Crystal record: Au6LiAg (Cmmm)

This crystal was modelled from Au3Ag (I4/mmm) by replacing 50% of the Ag by Li in an ordered pattern.

Method
Structure relaxed by r2SCAN in our DFT code. Relaxed separately: PBEsol (our DFT code), the machine-learned potential PET-OMat-S and mBEEF (VASP).

Computing times, on virtual CPUs of a shared Intel Xeon server
Method | k-points | One run
r2SCAN (our DFT code) | 8×8×7 | 3 min on 2 CPUs
PBEsol (our DFT code) | 8×8×7 | 2.8 min on 1 CPU
r2SCAN+SOC (our DFT code) | 8×8×7 | 2.7 min on 4 CPUs
mBEEF (VASP) | 8×8×7 | not given
HSE06 (our DFT code) | 7×7×6 | 2.6 min on 8 CPUs
PET-OMat-S | n/a | under 1 s on 1 CPU
One run is the wall time to compute the 8-atom cell from scratch, at fixed geometry with those k-points, plus any analysis of its bands, orbitals and charges, which differs between methods.

mBEEF is a meta-GGA that was fitted to molecules, solids and adsorption together. The density of states is a broadened average over interpolated bands, and can be 20% or more from the value at the Fermi level itself.

Structure
data_Au6LiAg
_symmetry_space_group_name_H-M 'Cmmm'
_symmetry_Int_Tables_number 65
_cell_length_a 5.724
_cell_length_b 8.261
_cell_length_c 5.751
_cell_angle_alpha 90
_cell_angle_beta 90
_cell_angle_gamma 90
loop_
_atom_site_label
_atom_site_fract_x
_atom_site_fract_y
_atom_site_fract_z
Li1 0 0 0
Ag1 0 0.5 0.5
Au1 0 0.5 0
Au2 0 0 0.5
Au3 0.25 0.25 0.2459

Properties
Method | Formation energy (eV/atom) | Volume per atom (Å³) | Bulk modulus (GPa) | Density of states within 0.4 eV of E_F (states/eV per atom)
r2SCAN | −0.204 | 17.00 | n/a | 0.26
PBEsol | −0.192 | 16.48 | 145 | 0.27
PET-OMat-S | −0.217 | 17.41 | 109 | n/a
mBEEF | −0.245 | 16.44 | n/a | 0.25

It has no band gap in r2SCAN. It has none in HSE06 either.

Stability
At 0 K, r2SCAN finds no imaginary vibration at the zone centre. Its r2SCAN energy of mixing from Au3Ag and Au3Li in the I4/mmm structure is +5 meV/atom.